Relaxed structures: NiAu3

The crystal structure of NiAu3 was changed from P4/mmm to Pm-3m, P63/mmc or I4/mmm. The composition was held, and the atoms and the lattice relaxed within each structure's symmetry.

NiAu3 (P4/mmm), relaxed in WC (GPAW):
{"group": "P4/mmm", "cell": {"a": 2.916, "c": 7.365}, "sites": [["Au", "1b", 0, 0, 0.5], ["Au", "2h", 0.5, 0.5, 0.2218], ["Ni", "1a", 0, 0, 0]]}

NiAu3 (P4/mmm), relaxed in revTPSS (VASP):
{"group": "P4/mmm", "cell": {"a": 2.897, "c": 7.302}, "sites": [["Au", "1b", 0, 0, 0.5], ["Au", "2h", 0.5, 0.5, 0.2226], ["Ni", "1a", 0, 0, 0]]}

NiAu3 (P4/mmm), relaxed in vdW-DF-C09 (SIESTA):
{"group": "P4/mmm", "cell": {"a": 2.937, "c": 7.151}, "sites": [["Au", "1b", 0, 0, 0.5], ["Au", "2h", 0.5, 0.5, 0.2219], ["Ni", "1a", 0, 0, 0]]}

NiAu3 (Pm-3m), relaxed in r2SCAN (our DFT code):
{"group": "Pm-3m", "cell": {"a": 3.982}, "sites": [["Au", "3c", 0, 0.5, 0.5], ["Ni", "1a", 0, 0, 0]]}

NiAu3 (Pm-3m), relaxed in WC (GPAW):
{"group": "Pm-3m", "cell": {"a": 3.98}, "sites": [["Au", "3c", 0, 0.5, 0.5], ["Ni", "1a", 0, 0, 0]]}

NiAu3 (Pm-3m), relaxed in revTPSS (VASP):
{"group": "Pm-3m", "cell": {"a": 3.949}, "sites": [["Au", "3c", 0, 0.5, 0.5], ["Ni", "1a", 0, 0, 0]]}

NiAu3 (Pm-3m), relaxed in OFR2 (VASP):
{"group": "Pm-3m", "cell": {"a": 3.959}, "sites": [["Au", "3c", 0, 0.5, 0.5], ["Ni", "1a", 0, 0, 0]]}

NiAu3 (Pm-3m), relaxed in vdW-DF-C09 (SIESTA):
{"group": "Pm-3m", "cell": {"a": 3.96}, "sites": [["Au", "3c", 0, 0.5, 0.5], ["Ni", "1a", 0, 0, 0]]}

NiAu3 (P63/mmc), relaxed in r2SCAN (our DFT code):
{"group": "P6_3/mmc", "cell": {"a": 5.613, "c": 4.638}, "sites": [["Au", "6h", 0.1699, 0.3398, 0.75], ["Ni", "2c", "1/3", "2/3", 0.25]]}

NiAu3 (P63/mmc), relaxed in PBEsol (our DFT code):
{"group": "P6_3/mmc", "cell": {"a": 5.564, "c": 4.602}, "sites": [["Au", "6h", 0.1696, 0.3393, 0.75], ["Ni", "2c", "1/3", "2/3", 0.25]]}

NiAu3 (P63/mmc), relaxed in WC (GPAW):
{"group": "P6_3/mmc", "cell": {"a": 5.61, "c": 4.63}, "sites": [["Au", "6h", 0.1697, 0.3395, 0.75], ["Ni", "2c", "1/3", "2/3", 0.25]]}

NiAu3 (P63/mmc), relaxed in revTPSS (VASP):
{"group": "P6_3/mmc", "cell": {"a": 5.568, "c": 4.594}, "sites": [["Au", "6h", 0.1696, 0.3393, 0.75], ["Ni", "2c", "1/3", "2/3", 0.25]]}

NiAu3 (P63/mmc), relaxed in OFR2 (VASP):
{"group": "P6_3/mmc", "cell": {"a": 5.578, "c": 4.612}, "sites": [["Au", "6h", 0.1698, 0.3396, 0.75], ["Ni", "2c", "1/3", "2/3", 0.25]]}

NiAu3 (P63/mmc), relaxed in vdW-DF-C09 (SIESTA):
{"group": "P6_3/mmc", "cell": {"a": 5.588, "c": 4.605}, "sites": [["Au", "6h", 0.1695, 0.339, 0.75], ["Ni", "2c", "1/3", "2/3", 0.25]]}

NiAu3 (I4/mmm), relaxed in WC (GPAW):
{"group": "I4/mmm", "cell": {"a": 3.99, "c": 7.915}, "sites": [["Au", "2b", 0, 0, 0.5], ["Au", "4d", 0, 0.5, 0.25], ["Ni", "2a", 0, 0, 0]]}

NiAu3 (I4/mmm), relaxed in revTPSS (VASP):
{"group": "I4/mmm", "cell": {"a": 3.957, "c": 7.866}, "sites": [["Au", "2b", 0, 0, 0.5], ["Au", "4d", 0, 0.5, 0.25], ["Ni", "2a", 0, 0, 0]]}

NiAu3 (I4/mmm), relaxed in OFR2 (VASP):
{"group": "I4/mmm", "cell": {"a": 3.973, "c": 7.855}, "sites": [["Au", "2b", 0, 0, 0.5], ["Au", "4d", 0, 0.5, 0.25], ["Ni", "2a", 0, 0, 0]]}

NiAu3 (I4/mmm), relaxed in vdW-DF-C09 (SIESTA):
{"group": "I4/mmm", "cell": {"a": 3.96, "c": 7.926}, "sites": [["Au", "2b", 0, 0, 0.5], ["Au", "4d", 0, 0.5, 0.25], ["Ni", "2a", 0, 0, 0]]}
